Relaxed structures: Hg4Zn2S3Se3

Biaxial strain was applied to Hg4Zn2S3Se3 in the (0001) plane. Positive strain is tensile. Indices refer to the conventional cell of the ordered crystal (P3m1). The atoms and the rest of the lattice relaxed, so that the only stress is the imposed one.

Hg4Zn2S3Se3 (P3m1), relaxed in r2SCAN (our DFT code):
{"group": "P3m1", "cell": {"a": 4.131, "c": 20.659}, "sites": [["Hg", "1a", 0, 0, 0.1627], ["Hg", "1a", 0, 0, 0.8357], ["Hg", "1c", "2/3", "1/3", 0.345], ["Hg", "1c", "2/3", "1/3", 0.6673], ["S", "1a", 0, 0, 0.6219], ["S", "1a", 0, 0, 0.9595], ["S", "1c", "2/3", "1/3", 0.7902], ["Se", "1a", 0, 0, 0.2898], ["Se", "1c", "2/3", "1/3", 0.1083], ["Se", "1c", "2/3", "1/3", 0.4724], ["Zn", "1a", 0, 0, 0.5095], ["Zn", "1c", "2/3", "1/3", 0.9895]]}

Hg4Zn2S3Se3 (P3m1), relaxed in PBEsol+U (VASP):
{"group": "P3m1", "cell": {"a": 4.1, "c": 20.457}, "sites": [["Hg", "1a", 0, 0, 0.1624], ["Hg", "1a", 0, 0, 0.8359], ["Hg", "1c", "2/3", "1/3", 0.3454], ["Hg", "1c", "2/3", "1/3", 0.6669], ["S", "1a", 0, 0, 0.6217], ["S", "1a", 0, 0, 0.9602], ["S", "1c", "2/3", "1/3", 0.7902], ["Se", "1a", 0, 0, 0.2899], ["Se", "1c", "2/3", "1/3", 0.1077], ["Se", "1c", "2/3", "1/3", 0.4733], ["Zn", "1a", 0, 0, 0.5095], ["Zn", "1c", "2/3", "1/3", 0.9889]]}

Hg4Zn2S3Se3 (P3m1), relaxed in BEEF-vdW (VASP):
{"group": "P3m1", "cell": {"a": 4.223, "c": 21.126}, "sites": [["Hg", "1a", 0, 0, 0.1623], ["Hg", "1a", 0, 0, 0.8355], ["Hg", "1c", "2/3", "1/3", 0.3452], ["Hg", "1c", "2/3", "1/3", 0.6673], ["S", "1a", 0, 0, 0.622], ["S", "1a", 0, 0, 0.9593], ["S", "1c", "2/3", "1/3", 0.7901], ["Se", "1a", 0, 0, 0.2898], ["Se", "1c", "2/3", "1/3", 0.1078], ["Se", "1c", "2/3", "1/3", 0.4731], ["Zn", "1a", 0, 0, 0.5102], ["Zn", "1c", "2/3", "1/3", 0.9892]]}

Hg4Zn2S3Se3 (P3m1), relaxed in HSE06 (our DFT code):
{"group": "P3m1", "cell": {"a": 4.153, "c": 20.542}, "sites": [["Hg", "1a", 0, 0, 0.1623], ["Hg", "1a", 0, 0, 0.8351], ["Hg", "1c", "2/3", "1/3", 0.3431], ["Hg", "1c", "2/3", "1/3", 0.6667], ["S", "1a", 0, 0, 0.6233], ["S", "1a", 0, 0, 0.9591], ["S", "1c", "2/3", "1/3", 0.7907], ["Se", "1a", 0, 0, 0.2905], ["Se", "1c", "2/3", "1/3", 0.11], ["Se", "1c", "2/3", "1/3", 0.4719], ["Zn", "1a", 0, 0, 0.5089], ["Zn", "1c", "2/3", "1/3", 0.9902]]}

Hg4Zn2S3Se3 (P3m1), relaxed in LDA (SIESTA):
{"group": "P3m1", "cell": {"a": 4.079, "c": 20.349}, "sites": [["Hg", "1a", 0, 0, 0.1619], ["Hg", "1a", 0, 0, 0.8351], ["Hg", "1c", "2/3", "1/3", 0.3454], ["Hg", "1c", "2/3", "1/3", 0.667], ["S", "1a", 0, 0, 0.624], ["S", "1a", 0, 0, 0.9588], ["S", "1c", "2/3", "1/3", 0.7904], ["Se", "1a", 0, 0, 0.2898], ["Se", "1c", "2/3", "1/3", 0.1077], ["Se", "1c", "2/3", "1/3", 0.4734], ["Zn", "1a", 0, 0, 0.5109], ["Zn", "1c", "2/3", "1/3", 0.9873]]}

Hg4Zn2S3Se3 (P3m1), -0.75% biaxial strain in the (0001) plane, relaxed in r2SCAN (our DFT code):
{"group": "P3m1", "cell": {"a": 4.1, "c": 20.781}, "sites": [["Hg", "1a", 0, 0, 0.1634], ["Hg", "1a", 0, 0, 0.8364], ["Hg", "1c", "2/3", "1/3", 0.3457], ["Hg", "1c", "2/3", "1/3", 0.6679], ["S", "1a", 0, 0, 0.6213], ["S", "1a", 0, 0, 0.9592], ["S", "1c", "2/3", "1/3", 0.7897], ["Se", "1a", 0, 0, 0.2893], ["Se", "1c", "2/3", "1/3", 0.1077], ["Se", "1c", "2/3", "1/3", 0.472], ["Zn", "1a", 0, 0, 0.5097], ["Zn", "1c", "2/3", "1/3", 0.9897]]}

Hg4Zn2S3Se3 (P3m1), -0.75% biaxial strain in the (0001) plane, relaxed in PBEsol (our DFT code):
{"group": "P3m1", "cell": {"a": 4.073, "c": 20.581}, "sites": [["Hg", "1a", 0, 0, 0.1632], ["Hg", "1a", 0, 0, 0.836], ["Hg", "1c", "2/3", "1/3", 0.3454], ["Hg", "1c", "2/3", "1/3", 0.6677], ["S", "1a", 0, 0, 0.6221], ["S", "1a", 0, 0, 0.9591], ["S", "1c", "2/3", "1/3", 0.7899], ["Se", "1a", 0, 0, 0.2894], ["Se", "1c", "2/3", "1/3", 0.1079], ["Se", "1c", "2/3", "1/3", 0.4721], ["Zn", "1a", 0, 0, 0.5098], ["Zn", "1c", "2/3", "1/3", 0.9891]]}

Hg4Zn2S3Se3 (P3m1), -0.75% biaxial strain in the (0001) plane, relaxed in HSE06 (our DFT code):
{"group": "P3m1", "cell": {"a": 4.121, "c": 20.653}, "sites": [["Hg", "1a", 0, 0, 0.1628], ["Hg", "1a", 0, 0, 0.8357], ["Hg", "1c", "2/3", "1/3", 0.3437], ["Hg", "1c", "2/3", "1/3", 0.6672], ["S", "1a", 0, 0, 0.6227], ["S", "1a", 0, 0, 0.9588], ["S", "1c", "2/3", "1/3", 0.7902], ["Se", "1a", 0, 0, 0.29], ["Se", "1c", "2/3", "1/3", 0.1094], ["Se", "1c", "2/3", "1/3", 0.4714], ["Zn", "1a", 0, 0, 0.509], ["Zn", "1c", "2/3", "1/3", 0.9905]]}

Hg4Zn2S3Se3 (P3m1), -0.75% biaxial strain in the (0001) plane, relaxed in LDA (SIESTA):
{"group": "P3m1", "cell": {"a": 4.049, "c": 20.493}, "sites": [["Hg", "1a", 0, 0, 0.1626], ["Hg", "1a", 0, 0, 0.8358], ["Hg", "1c", "2/3", "1/3", 0.3461], ["Hg", "1c", "2/3", "1/3", 0.6677], ["S", "1a", 0, 0, 0.6232], ["S", "1a", 0, 0, 0.9583], ["S", "1c", "2/3", "1/3", 0.7898], ["Se", "1a", 0, 0, 0.2894], ["Se", "1c", "2/3", "1/3", 0.1071], ["Se", "1c", "2/3", "1/3", 0.4729], ["Zn", "1a", 0, 0, 0.5111], ["Zn", "1c", "2/3", "1/3", 0.9876]]}

Hg4Zn2S3Se3 (P3m1), -1.5% biaxial strain in the (0001) plane, relaxed in r2SCAN (our DFT code):
{"group": "P3m1", "cell": {"a": 4.069, "c": 20.903}, "sites": [["Hg", "1a", 0, 0, 0.164], ["Hg", "1a", 0, 0, 0.8372], ["Hg", "1c", "2/3", "1/3", 0.3463], ["Hg", "1c", "2/3", "1/3", 0.6685], ["S", "1a", 0, 0, 0.6206], ["S", "1a", 0, 0, 0.9588], ["S", "1c", "2/3", "1/3", 0.7891], ["Se", "1a", 0, 0, 0.2888], ["Se", "1c", "2/3", "1/3", 0.1071], ["Se", "1c", "2/3", "1/3", 0.4716], ["Zn", "1a", 0, 0, 0.5099], ["Zn", "1c", "2/3", "1/3", 0.9899]]}

Hg4Zn2S3Se3 (P3m1), -1.5% biaxial strain in the (0001) plane, relaxed in PBEsol (our DFT code):
{"group": "P3m1", "cell": {"a": 4.042, "c": 20.707}, "sites": [["Hg", "1a", 0, 0, 0.1638], ["Hg", "1a", 0, 0, 0.8367], ["Hg", "1c", "2/3", "1/3", 0.3461], ["Hg", "1c", "2/3", "1/3", 0.6684], ["S", "1a", 0, 0, 0.6214], ["S", "1a", 0, 0, 0.9587], ["S", "1c", "2/3", "1/3", 0.7894], ["Se", "1a", 0, 0, 0.2889], ["Se", "1c", "2/3", "1/3", 0.1073], ["Se", "1c", "2/3", "1/3", 0.4717], ["Zn", "1a", 0, 0, 0.51], ["Zn", "1c", "2/3", "1/3", 0.9894]]}

Hg4Zn2S3Se3 (P3m1), -1.5% biaxial strain in the (0001) plane, relaxed in HSE06 (our DFT code):
{"group": "P3m1", "cell": {"a": 4.09, "c": 20.764}, "sites": [["Hg", "1a", 0, 0, 0.1634], ["Hg", "1a", 0, 0, 0.8364], ["Hg", "1c", "2/3", "1/3", 0.3443], ["Hg", "1c", "2/3", "1/3", 0.6678], ["S", "1a", 0, 0, 0.6221], ["S", "1a", 0, 0, 0.9585], ["S", "1c", "2/3", "1/3", 0.7898], ["Se", "1a", 0, 0, 0.2896], ["Se", "1c", "2/3", "1/3", 0.1088], ["Se", "1c", "2/3", "1/3", 0.471], ["Zn", "1a", 0, 0, 0.5092], ["Zn", "1c", "2/3", "1/3", 0.9908]]}

Hg4Zn2S3Se3 (P3m1), -1.5% biaxial strain in the (0001) plane, relaxed in LDA (SIESTA):
{"group": "P3m1", "cell": {"a": 4.018, "c": 20.64}, "sites": [["Hg", "1a", 0, 0, 0.1634], ["Hg", "1a", 0, 0, 0.8365], ["Hg", "1c", "2/3", "1/3", 0.3467], ["Hg", "1c", "2/3", "1/3", 0.6683], ["S", "1a", 0, 0, 0.6225], ["S", "1a", 0, 0, 0.9579], ["S", "1c", "2/3", "1/3", 0.7893], ["Se", "1a", 0, 0, 0.2889], ["Se", "1c", "2/3", "1/3", 0.1064], ["Se", "1c", "2/3", "1/3", 0.4724], ["Zn", "1a", 0, 0, 0.5114], ["Zn", "1c", "2/3", "1/3", 0.988]]}

Hg4Zn2S3Se3 (P3m1), -2.25% biaxial strain in the (0001) plane, relaxed in r2SCAN (our DFT code):
{"group": "P3m1", "cell": {"a": 4.038, "c": 21.027}, "sites": [["Hg", "1a", 0, 0, 0.1646], ["Hg", "1a", 0, 0, 0.8379], ["Hg", "1c", "2/3", "1/3", 0.3469], ["Hg", "1c", "2/3", "1/3", 0.6691], ["S", "1a", 0, 0, 0.6199], ["S", "1a", 0, 0, 0.9585], ["S", "1c", "2/3", "1/3", 0.7886], ["Se", "1a", 0, 0, 0.2883], ["Se", "1c", "2/3", "1/3", 0.1065], ["Se", "1c", "2/3", "1/3", 0.4711], ["Zn", "1a", 0, 0, 0.5101], ["Zn", "1c", "2/3", "1/3", 0.9902]]}

Hg4Zn2S3Se3 (P3m1), -2.25% biaxial strain in the (0001) plane, relaxed in PBEsol (our DFT code):
{"group": "P3m1", "cell": {"a": 4.012, "c": 20.834}, "sites": [["Hg", "1a", 0, 0, 0.1644], ["Hg", "1a", 0, 0, 0.8374], ["Hg", "1c", "2/3", "1/3", 0.3467], ["Hg", "1c", "2/3", "1/3", 0.669], ["S", "1a", 0, 0, 0.6207], ["S", "1a", 0, 0, 0.9583], ["S", "1c", "2/3", "1/3", 0.7889], ["Se", "1a", 0, 0, 0.2884], ["Se", "1c", "2/3", "1/3", 0.1067], ["Se", "1c", "2/3", "1/3", 0.4712], ["Zn", "1a", 0, 0, 0.5102], ["Zn", "1c", "2/3", "1/3", 0.9896]]}

Hg4Zn2S3Se3 (P3m1), -2.25% biaxial strain in the (0001) plane, relaxed in PBEsol+U (VASP):
{"group": "P3m1", "cell": {"a": 4.008, "c": 20.829}, "sites": [["Hg", "1a", 0, 0, 0.1642], ["Hg", "1a", 0, 0, 0.8381], ["Hg", "1c", "2/3", "1/3", 0.3473], ["Hg", "1c", "2/3", "1/3", 0.6688], ["S", "1a", 0, 0, 0.6198], ["S", "1a", 0, 0, 0.9591], ["S", "1c", "2/3", "1/3", 0.7887], ["Se", "1a", 0, 0, 0.2884], ["Se", "1c", "2/3", "1/3", 0.1058], ["Se", "1c", "2/3", "1/3", 0.472], ["Zn", "1a", 0, 0, 0.5102], ["Zn", "1c", "2/3", "1/3", 0.9895]]}

Hg4Zn2S3Se3 (P3m1), -2.25% biaxial strain in the (0001) plane, relaxed in BEEF-vdW (VASP):
{"group": "P3m1", "cell": {"a": 4.128, "c": 21.473}, "sites": [["Hg", "1a", 0, 0, 0.164], ["Hg", "1a", 0, 0, 0.8374], ["Hg", "1c", "2/3", "1/3", 0.347], ["Hg", "1c", "2/3", "1/3", 0.6689], ["S", "1a", 0, 0, 0.6202], ["S", "1a", 0, 0, 0.9584], ["S", "1c", "2/3", "1/3", 0.7888], ["Se", "1a", 0, 0, 0.2885], ["Se", "1c", "2/3", "1/3", 0.1061], ["Se", "1c", "2/3", "1/3", 0.4719], ["Zn", "1a", 0, 0, 0.5107], ["Zn", "1c", "2/3", "1/3", 0.9898]]}

Hg4Zn2S3Se3 (P3m1), -2.25% biaxial strain in the (0001) plane, relaxed in HSE06 (our DFT code):
{"group": "P3m1", "cell": {"a": 4.059, "c": 20.873}, "sites": [["Hg", "1a", 0, 0, 0.164], ["Hg", "1a", 0, 0, 0.8371], ["Hg", "1c", "2/3", "1/3", 0.3449], ["Hg", "1c", "2/3", "1/3", 0.6683], ["S", "1a", 0, 0, 0.6215], ["S", "1a", 0, 0, 0.9581], ["S", "1c", "2/3", "1/3", 0.7893], ["Se", "1a", 0, 0, 0.2891], ["Se", "1c", "2/3", "1/3", 0.1082], ["Se", "1c", "2/3", "1/3", 0.4706], ["Zn", "1a", 0, 0, 0.5094], ["Zn", "1c", "2/3", "1/3", 0.9911]]}

Hg4Zn2S3Se3 (P3m1), -2.25% biaxial strain in the (0001) plane, relaxed in LDA (SIESTA):
{"group": "P3m1", "cell": {"a": 3.987, "c": 20.787}, "sites": [["Hg", "1a", 0, 0, 0.164], ["Hg", "1a", 0, 0, 0.8373], ["Hg", "1c", "2/3", "1/3", 0.3473], ["Hg", "1c", "2/3", "1/3", 0.669], ["S", "1a", 0, 0, 0.6218], ["S", "1a", 0, 0, 0.9575], ["S", "1c", "2/3", "1/3", 0.7888], ["Se", "1a", 0, 0, 0.2884], ["Se", "1c", "2/3", "1/3", 0.1058], ["Se", "1c", "2/3", "1/3", 0.4718], ["Zn", "1a", 0, 0, 0.5117], ["Zn", "1c", "2/3", "1/3", 0.9884]]}

Hg4Zn2S3Se3 (P3m1), -2.25% biaxial strain in the (0001) plane, other dimensions held, relaxed in r2SCAN (our DFT code):
{"group": "P3m1", "cell": {"a": 4.038, "c": 20.658}, "sites": [["Hg", "1a", 0, 0, 0.1639], ["Hg", "1a", 0, 0, 0.8373], ["Hg", "1c", "2/3", "1/3", 0.3465], ["Hg", "1c", "2/3", "1/3", 0.6685], ["S", "1a", 0, 0, 0.6207], ["S", "1a", 0, 0, 0.9592], ["S", "1c", "2/3", "1/3", 0.7893], ["Se", "1a", 0, 0, 0.2887], ["Se", "1c", "2/3", "1/3", 0.1068], ["Se", "1c", "2/3", "1/3", 0.4719], ["Zn", "1a", 0, 0, 0.5096], ["Zn", "1c", "2/3", "1/3", 0.9894]]}

Hg4Zn2S3Se3 (P3m1), -2.25% biaxial strain in the (0001) plane, other dimensions held, relaxed in PBEsol (our DFT code):
{"group": "P3m1", "cell": {"a": 4.012, "c": 20.457}, "sites": [["Hg", "1a", 0, 0, 0.1637], ["Hg", "1a", 0, 0, 0.8369], ["Hg", "1c", "2/3", "1/3", 0.3463], ["Hg", "1c", "2/3", "1/3", 0.6684], ["S", "1a", 0, 0, 0.6215], ["S", "1a", 0, 0, 0.9591], ["S", "1c", "2/3", "1/3", 0.7896], ["Se", "1a", 0, 0, 0.2889], ["Se", "1c", "2/3", "1/3", 0.1069], ["Se", "1c", "2/3", "1/3", 0.472], ["Zn", "1a", 0, 0, 0.5097], ["Zn", "1c", "2/3", "1/3", 0.9887]]}

Hg4Zn2S3Se3 (P3m1), -2.25% biaxial strain in the (0001) plane, other dimensions held, relaxed in HSE06 (our DFT code):
{"group": "P3m1", "cell": {"a": 4.059, "c": 20.543}, "sites": [["Hg", "1a", 0, 0, 0.1634], ["Hg", "1a", 0, 0, 0.8365], ["Hg", "1c", "2/3", "1/3", 0.3447], ["Hg", "1c", "2/3", "1/3", 0.6678], ["S", "1a", 0, 0, 0.6222], ["S", "1a", 0, 0, 0.9588], ["S", "1c", "2/3", "1/3", 0.7899], ["Se", "1a", 0, 0, 0.2895], ["Se", "1c", "2/3", "1/3", 0.1084], ["Se", "1c", "2/3", "1/3", 0.4713], ["Zn", "1a", 0, 0, 0.5091], ["Zn", "1c", "2/3", "1/3", 0.9901]]}

Hg4Zn2S3Se3 (P3m1), -2.25% biaxial strain in the (0001) plane, other dimensions held, relaxed in LDA (SIESTA):
{"group": "P3m1", "cell": {"a": 3.987, "c": 20.349}, "sites": [["Hg", "1a", 0, 0, 0.163], ["Hg", "1a", 0, 0, 0.8367], ["Hg", "1c", "2/3", "1/3", 0.347], ["Hg", "1c", "2/3", "1/3", 0.6683], ["S", "1a", 0, 0, 0.6227], ["S", "1a", 0, 0, 0.9585], ["S", "1c", "2/3", "1/3", 0.7896], ["Se", "1a", 0, 0, 0.2889], ["Se", "1c", "2/3", "1/3", 0.1059], ["Se", "1c", "2/3", "1/3", 0.4729], ["Zn", "1a", 0, 0, 0.5111], ["Zn", "1c", "2/3", "1/3", 0.9871]]}
